Crystal record: Nb4Pt (I4/m)

Nb4Pt was built from Ta4Pt (I4/m) by replacing Ta by Nb.

The DFT code relaxed the cell in r2SCAN, with the DFT code's soft PAW datasets, plane waves to 500 eV, Gaussian smearing of 0.1 eV. A copy was also relaxed with the hybrid HSE12s, PBEsol and the machine-learned potential PET-OMat-S.

Computing times, on virtual CPUs of a shared AMD EPYC server
Method | k-points | One run
r2SCAN | 12×12×12 | 94 s on 1 CPU
PBEsol | 12×12×12 | 59 s on 1 CPU
r2SCAN+SOC | 12×12×12 | 96 s on 2 CPUs
HSE12s | 10×10×10 | 44 s on 8 CPUs
PET-OMat-S | n/a | under 1 s on 1 CPU
One run is the wall time to compute the 5-atom cell from scratch, at fixed geometry with those k-points, plus any analysis of its bands, orbitals and charges, which differs between methods.

HSE12s tends to make a metal's bands too wide and its moments too large, so a GGA is often nearer to measurement. HSE12s is a refit of the screened hybrid HSE06, with more exact exchange of half the range. The density of states is a broadened average over interpolated bands, and can be 20% or more from the value at the Fermi level itself.

The crystal is tetragonal (I4/m). Its primitive cell in extended XYZ format, in Å:
5
Lattice="-3.5788 3.5788 1.6973 3.5788 -3.5788 1.6973 3.5788 3.5788 -1.6973" pbc="T T T"
Nb 2.827 1.41 0
Nb 0.752 2.168 1.697
Nb 1.41 4.33 0
Nb 2.168 -0.752 1.697
Pt 0 0 0

Property | Method and value
Formation energy (eV/atom) | r2SCAN gives −0.300, PBEsol gives −0.269, PET-OMat-S gives −0.240
Volume per atom (Å³) | r2SCAN gives 17.39, HSE12s gives 17.17, PBEsol gives 16.97, PET-OMat-S gives 17.72
Bulk modulus (GPa) | PBEsol gives 209, PET-OMat-S gives 186
Density of states within 0.4 eV of E_F (states/eV per atom) | r2SCAN gives 0.82, HSE12s gives 0.69, PBEsol gives 0.86
Shear modulus (GPa) | PBEsol gives 76, PET-OMat-S gives 58
Debye temperature from elasticity (K) | PBEsol gives 341, PET-OMat-S gives 301

It has no band gap in r2SCAN, and the states at the Fermi level are mainly Nb d. It has none in HSE12s either.

At 0 K, r2SCAN finds no imaginary vibration at the zone centre, though PET-OMat-S finds it unstable, with imaginary vibration in a supercell of 40 atoms (down to 29i cm⁻¹).